Crystal record: GaAl3B4N8 (Pmm2)

The starting structure is that of BN (P-6m2), with 1/8 of the B replaced by Ga and 3/8 of the B replaced by Al in one ordered arrangement.

Method
Structure relaxed by PBE+D3(BJ) in the program VASP. Also run on that structure: the hybrid HSE06@PBE (GPAW) and r2SCAN+D3(BJ) (GPAW).

Computing times, on virtual CPUs of a shared server
Method | k-points | One run
PBE+D3(BJ) (VASP) | 11×5×3 | not given
r2SCAN+D3(BJ) (GPAW) | 11×5×3 | 5.9 min on 6 CPUs
HSE06@PBE (GPAW) | 6×3×2 | 4.7 min on 4 CPUs
One run is the wall time to compute the 16-atom cell from scratch, at fixed geometry with those k-points, plus any analysis of its bands, orbitals and charges, which differs between methods.

A machine-learned potential finds that this structure, once disturbed, distorts and gains at least 244 meV per atom.

Structure
Orthorhombic, Pmm2 (No. 25), with a = 2.811 Å, b = 6.095 Å, c = 10.028 Å
B 1a (0, 0, 0.9581), 1c (1/2, 0, 0.1864), 1a (0, 0, 0.4167), 1b (0, 1/2, 0.7357)
N 1c (1/2, 0, 0.8834), 1d (1/2, 1/2, 0.1345), 1a (0, 0, 0.1102), 1b (0, 1/2, 0.4085), 1c (1/2, 0, 0.3379), 1d (1/2, 1/2, 0.6730), 1a (0, 0, 0.5661), 1b (0, 1/2, 0.8718)
Al 1d (1/2, 1/2, 0.9665), 1d (1/2, 1/2, 0.4999), 1c (1/2, 0, 0.6823)
Ga 1b (0, 1/2, 0.2358)

Al has 3 N at 1.68 to 2.02 Å; Ga has 3 N at 1.73 Å; B has 3 N at 1.36 to 1.61 Å.

Properties
Band gap (eV): PBE+D3(BJ) gives 2.24, HSE06@PBE gives 3.71, r2SCAN+D3(BJ) gives 2.80
Formation energy (eV/atom): PBE+D3(BJ) gives −0.642
Volume per atom (Å³): PBE+D3(BJ) gives 10.74
Harmonic-mean electron mass (m_e): PBE+D3(BJ) gives 0.627

In PBE+D3(BJ) the gap is direct; the valence edge is mainly N p; the conduction edge is mainly N s and N p.